Relaxed structures: LaNbO4

In LaNbO4, one Nb atom in 8 was replaced by Hf or Ta. All runs used one cell of 48 atoms, in which the atoms and the lattice relaxed.

LaNbO4 (I41/a), relaxed in HISS:
{"group": "I4_1/a", "origin": 2, "cell": {"a": 5.384, "c": 11.569}, "sites": [["La", "4b", 0, 0.25, 0.625], ["Nb", "4a", 0, 0.25, 0.125], ["O", "16f", 0.1595, 0.4924, 0.2103]]}

Hf substituting for Nb in LaNbO4 (I41/a), 1 in 8, spin-polarized, relaxed in r2SCAN:
{"group": "I-4", "cell": {"a": 7.663, "c": 23.166}, "sites": [["Hf", "2b", 0, 0, 0.5], ["La", "4e", 0, 0, 0.2494], ["La", "4f", 0, 0.5, 0.5018], ["La", "8g", 0.2492, 0.25, 0.6247], ["Nb", "2a", 0, 0, 0], ["Nb", "2c", 0, 0.5, 0.25], ["Nb", "2d", 0, 0.5, 0.75], ["Nb", "8g", 0.2473, 0.7507, 0.6244], ["O", "8g", 0.0369, 0.2138, 0.5462], ["O", "8g", 0.0401, 0.2026, 0.0429], ["O", "8g", 0.0409, 0.702, 0.7931], ["O", "8g", 0.0414, 0.7022, 0.2929], ["O", "8g", 0.0463, 0.2857, 0.9178], ["O", "8g", 0.047, 0.2852, 0.4195], ["O", "8g", 0.0482, 0.79, 0.6689], ["O", "8g", 0.0508, 0.788, 0.1676]]}

Hf substituting for Nb in LaNbO4 (I41/a), 1 in 8, spin-polarized, relaxed in PBEsol:
{"group": "I-4", "cell": {"a": 7.61, "c": 22.893}, "sites": [["Hf", "2b", 0, 0, 0.5], ["La", "4e", 0, 0, 0.2491], ["La", "4f", 0, 0.5, 0.5019], ["La", "8g", 0.2494, 0.2497, 0.6246], ["Nb", "2a", 0, 0, 0], ["Nb", "2c", 0, 0.5, 0.25], ["Nb", "2d", 0, 0.5, 0.75], ["Nb", "8g", 0.2462, 0.7508, 0.6237], ["O", "8g", 0.0324, 0.2153, 0.5473], ["O", "8g", 0.0374, 0.2045, 0.0434], ["O", "8g", 0.0402, 0.7035, 0.7936], ["O", "8g", 0.0409, 0.7039, 0.2933], ["O", "8g", 0.0433, 0.283, 0.9185], ["O", "8g", 0.0445, 0.2832, 0.4205], ["O", "8g", 0.0472, 0.7882, 0.6696], ["O", "8g", 0.0508, 0.786, 0.1677]]}

Hf substituting for Nb in LaNbO4 (I41/a), 1 in 8, spin-polarized, relaxed in HISS:
{"group": "I-4", "cell": {"a": 7.634, "c": 23.07}, "sites": [["Hf", "2b", 0, 0, 0.5], ["La", "4e", 0, 0, 0.2494], ["La", "4f", 0, 0.5, 0.5013], ["La", "8g", 0.2492, 0.7501, 0.8749], ["Nb", "2a", 0, 0, 0], ["Nb", "2c", 0, 0.5, 0.25], ["Nb", "2d", 0, 0.5, 0.75], ["Nb", "8g", 0.2468, 0.751, 0.6245], ["O", "8g", 0.0367, 0.2134, 0.5465], ["O", "8g", 0.0412, 0.7008, 0.7927], ["O", "8g", 0.0415, 0.2013, 0.0425], ["O", "8g", 0.0416, 0.7009, 0.2926], ["O", "8g", 0.0478, 0.2846, 0.4193], ["O", "8g", 0.0482, 0.2872, 0.9175], ["O", "8g", 0.0491, 0.7904, 0.6687], ["O", "8g", 0.0523, 0.7886, 0.1672]]}

Ta substituting for Nb in LaNbO4 (I41/a), 1 in 8, relaxed in r2SCAN:
{"group": "I-4", "cell": {"a": 7.646, "c": 23.247}, "sites": [["La", "4e", 0, 0, 0.25], ["La", "4f", 0, 0.5, 0.5001], ["La", "8g", 0.25, 0.25, 0.625], ["Nb", "2a", 0, 0, 0], ["Nb", "2c", 0, 0.5, 0.25], ["Nb", "2d", 0, 0.5, 0.75], ["Nb", "8g", 0.2498, 0.75, 0.6249], ["O", "8g", 0.0407, 0.2021, 0.5432], ["O", "8g", 0.0411, 0.2022, 0.0429], ["O", "8g", 0.0413, 0.7021, 0.293], ["O", "8g", 0.0413, 0.7021, 0.793], ["O", "8g", 0.0476, 0.291, 0.9179], ["O", "8g", 0.0478, 0.2908, 0.4181], ["O", "8g", 0.048, 0.7911, 0.668], ["O", "8g", 0.0481, 0.791, 0.1679], ["Ta", "2b", 0, 0, 0.5]]}

Ta substituting for Nb in LaNbO4 (I41/a), 1 in 8, relaxed in PBEsol:
{"group": "I-4", "cell": {"a": 7.595, "c": 22.992}, "sites": [["La", "4e", 0, 0, 0.25], ["La", "4f", 0, 0.5, 0.5001], ["La", "8g", 0.2499, 0.25, 0.125], ["Nb", "2a", 0, 0, 0], ["Nb", "2c", 0, 0.5, 0.25], ["Nb", "2d", 0, 0.5, 0.75], ["Nb", "8g", 0.2497, 0.75, 0.6249], ["O", "8g", 0.0389, 0.204, 0.5438], ["O", "8g", 0.0393, 0.2037, 0.0435], ["O", "8g", 0.0396, 0.7036, 0.2935], ["O", "8g", 0.0396, 0.7036, 0.7935], ["O", "8g", 0.046, 0.2893, 0.9185], ["O", "8g", 0.0463, 0.2888, 0.4188], ["O", "8g", 0.0465, 0.7894, 0.6686], ["O", "8g", 0.0468, 0.7893, 0.1685], ["Ta", "2b", 0, 0, 0.5]]}

Ta substituting for Nb in LaNbO4 (I41/a), 1 in 8, relaxed in HISS:
{"group": "I-4", "cell": {"a": 7.616, "c": 23.129}, "sites": [["La", "4e", 0, 0, 0.25], ["La", "4f", 0, 0.5, 0.5001], ["La", "8g", 0.2499, 0.7501, 0.875], ["Nb", "2a", 0, 0, 0], ["Nb", "2c", 0, 0.5, 0.25], ["Nb", "2d", 0, 0.5, 0.75], ["Nb", "8g", 0.2497, 0.75, 0.6249], ["O", "8g", 0.0409, 0.2018, 0.543], ["O", "8g", 0.0412, 0.2011, 0.0426], ["O", "8g", 0.0415, 0.701, 0.7927], ["O", "8g", 0.0415, 0.701, 0.2927], ["O", "8g", 0.0488, 0.2911, 0.9176], ["O", "8g", 0.0489, 0.2906, 0.4179], ["O", "8g", 0.0491, 0.7913, 0.6677], ["O", "8g", 0.0494, 0.7911, 0.1676], ["Ta", "2b", 0, 0, 0.5]]}
